Computed properties of Fe5Pt3 (I4/mmm)

This crystal was built from Fe5Co3 (I4/mmm) by replacing Co by Pt.

Method
Our DFT code relaxed the cell in r2SCAN, with our DFT code's soft PAW datasets, plane waves to 500 eV, Gaussian smearing of 0.1 eV. A copy was also relaxed with the hybrid HSE06 (our DFT code) and PBEsol (our DFT code).

Computing times, on virtual CPUs of a shared AMD EPYC server
Method | k-points | One run
r2SCAN (our DFT code) | 9×9×9 | 2.3 min on 1 CPU
PBEsol (our DFT code) | 9×9×9 | 79 s on 1 CPU
SCAN+rVV10 (VASP) | 9×9×9 | not given
r2SCAN (our DFT code, second run) | 9×9×9 | 1.7 min on 1 CPU
HSE06 (our DFT code) | 7×7×7 | 51 s on 12 CPUs
PBEsol+DMFT (w2dynamics) | 10×10×10 | not given
One run is the wall time to compute the 8-atom cell from scratch, at fixed geometry with those k-points, plus any analysis of its bands, orbitals and charges, which differs between methods. DMFT's k-points and times are for primitive cells, which can have fewer atoms, and one run covers its bands and all the iterations of its loop.

The cell's proportions changed by 39% as it relaxed. r2SCAN tends to overstate a metal's moments. HSE06 tends to make a metal's bands too wide and its moments too large, so a GGA is often nearer to measurement. Bulk Fe5Pt3 was computed with parallel spins. At its relaxed geometry under PBEsol, the lower of two antiparallel starts ends within 15 meV per magnetic atom, so the true order is left open.

Properties
Property | Method and value
Formation energy (eV/atom) | r2SCAN gives −0.235, HSE06 gives −0.388, PBEsol gives −0.106
Spin moment per atom (μB) | r2SCAN gives 2.04, HSE06 gives 2.15, PBEsol gives 1.83
Volume per atom (Å³) | r2SCAN gives 13.54, HSE06 gives 13.91, PBEsol gives 12.97
Bulk modulus (GPa) | r2SCAN gives 202, PBEsol gives 211

It has no band gap in r2SCAN, and the states at the Fermi level are mainly Fe d. It has none in HSE06 either. The force field EAM has no result, as it relaxes the crystal to another structure. Dynamical mean-field theory (PBEsol+DMFT in w2dynamics; U = 6.6 eV and J = 0.82 eV on Fe d) describes the paramagnet at 600 K. Such results depend on U and J. The paramagnet is a bad metal, in which d electrons of Fe scatter too strongly to form quasiparticles, so it has no mass enhancement. It has unscreened d moments of up to 2.5 μB.

Stability
At 0 K, PBEsol finds no imaginary vibration at the zone centre, though HSE06 finds it unstable, with imaginary vibration at the zone centre (down to 446i cm⁻¹).

Structure
data_Fe5Pt3
_symmetry_space_group_name_H-M 'I4/mmm'
_symmetry_Int_Tables_number 139
_cell_length_a 3.815
_cell_length_b 3.815
_cell_length_c 14.883
_cell_angle_alpha 90
_cell_angle_beta 90
_cell_angle_gamma 90
loop_
_atom_site_label
_atom_site_fract_x
_atom_site_fract_y
_atom_site_fract_z
Fe1 0 0 0
Fe2 0 0.5 0.1239
Pt1 0 0 0.5
Pt2 0 0 0.2508